Relaxed structures: Cs2TlBiBr6

In Cs2TlBiBr6, every Br atom was replaced by F, Cl or I. Each began in the structure of Cs2TlBiBr6, and the atoms and the lattice relaxed within its symmetry.

Cs2TlBiF6 (Fm-3m), unstable to distortion according to a learned potential, relaxed in PBE (VASP):
{"group": "Fm-3m", "cell": {"a": 9.952}, "sites": [["Bi", "4a", 0, 0, 0], ["Cs", "8c", 0.25, 0.25, 0.25], ["F", "24e", 0, 0, 0.2292], ["Tl", "4b", 0, 0, 0.5]]}

Cs2TlBiCl6 (Fm-3m), unstable to distortion according to a learned potential, relaxed in PBE (VASP):
{"group": "Fm-3m", "cell": {"a": 11.578}, "sites": [["Bi", "4a", 0, 0, 0], ["Cl", "24e", 0, 0, 0.2353], ["Cs", "8c", 0.25, 0.25, 0.25], ["Tl", "4b", 0, 0, 0.5]]}

Cs2TlBiI6 (Fm-3m), unstable to distortion according to a learned potential, relaxed in PBE (VASP):
{"group": "Fm-3m", "cell": {"a": 12.858}, "sites": [["Bi", "4a", 0, 0, 0], ["Cs", "8c", 0.25, 0.25, 0.25], ["I", "24e", 0, 0, 0.2404], ["Tl", "4b", 0, 0, 0.5]]}

Cs2TlBiCl6 (Fm-3m), held on the lattice of Cs2TlBiBr6, relaxed in PBE (VASP):
{"group": "Fm-3m", "cell": {"a": 12.096}, "sites": [["Bi", "4a", 0, 0, 0], ["Cl", "24e", 0, 0, 0.2288], ["Cs", "8c", 0.25, 0.25, 0.25], ["Tl", "4b", 0, 0, 0.5]]}
